Relaxed structures: BiSb5Te9

One point defect at a time was put into BiSb5Te9: Bi-on-Sb antisite (site 4 of 5); Sb vacancy (site 5 of 5). The perfect cell has 30 atoms. Its lattice was held, and the atoms relaxed.

A neutral Bi-on-Sb antisite (site 4 of 5) in BiSb5Te9 (P1), 30-atom cell, relaxed in r2SCAN+D3(BJ):
30
Lattice="0 -8.5925 0 -10.4256 -2.1481 -0.0248 -1.299 -2.1481 -11.0996" pbc="T T T"
Te -1.315 -10.72 -11.088
Te -1.319 -6.465 -11.092
Te -7.886 -10.742 -10.244
Te -7.892 -6.444 -10.244
Sb -3.179 -8.591 -9.603
Bi -3.148 -4.297 -9.632
Sb -9.463 -8.592 -8.866
Sb -9.458 -4.298 -8.864
Te -4.694 -10.687 -8.142
Te -4.694 -6.497 -8.141
Te -0.875 -8.594 -7.416
Te -11.28 -6.443 -7.418
Te -7.532 -8.595 -6.605
Te -7.517 -4.295 -6.618
Sb -2.677 -6.457 -5.949
Sb -2.681 -2.137 -5.95
Sb -9.064 -10.739 -5.192
Sb -9.029 -6.443 -5.178
Te -4.196 -8.587 -4.511
Te -4.2 -4.301 -4.53
Te -0.439 -6.444 -3.707
Te -0.453 -2.149 -3.702
Te -7.001 -6.434 -3.011
Te -7.022 -2.159 -3.031
Sb -2.256 -8.592 -2.243
Sb -2.268 -4.296 -2.249
Bi -8.543 -8.595 -1.517
Bi -8.591 -4.294 -1.486
Te -3.837 -2.149 -0.881
Te -3.807 -6.445 -0.805

A neutral Bi-on-Sb antisite (site 4 of 5) in BiSb5Te9 (P1), 30-atom cell, relaxed in PBE+D3(BJ):
30
Lattice="0 -8.5815 0 -10.0607 -2.1454 -0.0667 -1.2982 -2.1454 -11.0787" pbc="T T T"
Te -1.318 -10.701 -11.061
Te -1.32 -6.463 -11.065
Te -7.514 -10.728 -10.28
Te -7.519 -6.436 -10.28
Sb -3.16 -8.581 -9.593
Bi -3.147 -4.293 -9.611
Sb -9.112 -8.58 -8.893
Sb -9.105 -4.291 -8.894
Te -4.695 -10.678 -8.118
Te -4.695 -6.484 -8.117
Te -0.869 -8.584 -7.411
Te -10.905 -6.435 -7.446
Te -7.17 -8.584 -6.63
Te -7.149 -4.289 -6.649
Sb -2.652 -6.449 -5.939
Sb -2.658 -2.137 -5.938
Sb -8.723 -10.727 -5.23
Sb -8.688 -6.43 -5.212
Te -4.191 -8.577 -4.504
Te -4.192 -4.295 -4.523
Te -0.446 -6.435 -3.7
Te -0.457 -2.147 -3.694
Te -6.658 -2.158 -3.075
Te -6.632 -6.424 -3.046
Sb -2.242 -8.58 -2.237
Sb -2.253 -4.293 -2.242
Bi -8.194 -8.582 -1.551
Bi -8.235 -4.288 -1.524
Te -3.846 -2.146 -0.867
Te -3.813 -6.437 -0.799

A neutral Sb vacancy (site 5 of 5) in BiSb5Te9 (P1), 30-atom cell, relaxed in r2SCAN+D3(BJ):
29
Lattice="0 -8.5925 0 -10.4256 -2.1481 -0.0248 -1.299 -2.1481 -11.0996" pbc="T T T"
Te -1.367 -10.744 -11.07
Te -1.407 -6.439 -11.061
Te -7.838 -6.477 -10.266
Te -7.849 -10.715 -10.241
Sb -3.172 -8.581 -9.624
Sb -3.199 -4.295 -9.588
Sb -9.183 -4.307 -9.011
Te -4.699 -6.453 -8.153
Te -4.68 -10.731 -8.146
Te -0.938 -8.573 -7.422
Te -0.97 -4.326 -7.425
Te -7.613 -8.578 -6.637
Te -7.469 -4.299 -6.633
Sb -2.558 -2.153 -6.015
Sb -2.655 -6.441 -5.934
Sb -9.039 -10.653 -5.249
Sb -9.005 -6.518 -5.221
Te -4.229 -8.62 -4.524
Te -4.195 -4.276 -4.533
Te -0.444 -6.449 -3.702
Te -0.518 -2.145 -3.667
Te -7.029 -6.434 -2.992
Te -7.071 -2.14 -3.03
Sb -2.328 -8.645 -2.257
Sb -2.249 -4.262 -2.176
Bi -8.534 -8.584 -1.384
Bi -8.515 -4.289 -1.417
Te -3.845 -6.446 -0.804
Te -3.888 -2.166 -0.833

A neutral Sb vacancy (site 5 of 5) in BiSb5Te9 (P1), 30-atom cell, relaxed in PBE+D3(BJ):
29
Lattice="0 -8.5815 0 -10.0607 -2.1454 -0.0667 -1.2982 -2.1454 -11.0787" pbc="T T T"
Te -1.375 -10.727 -11.06
Te -1.364 -6.427 -11.014
Te -7.482 -10.71 -10.257
Te -7.516 -6.515 -10.222
Sb -3.148 -8.569 -9.607
Sb -3.193 -4.281 -9.592
Sb -8.944 -4.303 -8.98
Te -4.678 -10.71 -8.137
Te -4.715 -6.434 -8.135
Te -0.873 -8.54 -7.433
Te -0.892 -4.336 -7.435
Te -7.227 -8.576 -6.71
Te -7.117 -4.292 -6.646
Sb -2.512 -2.143 -6.038
Sb -2.657 -6.426 -5.919
Sb -8.688 -10.658 -5.281
Sb -8.685 -6.5 -5.271
Te -4.239 -8.605 -4.557
Te -4.164 -4.261 -4.517
Te -0.458 -6.443 -3.674
Te -0.474 -2.137 -3.674
Te -6.677 -2.143 -3.058
Te -6.635 -6.432 -3.048
Sb -2.34 -8.628 -2.255
Sb -2.224 -4.249 -2.158
Bi -8.188 -8.567 -1.453
Bi -8.164 -4.303 -1.47
Te -3.837 -6.429 -0.789
Te -3.923 -2.159 -0.775
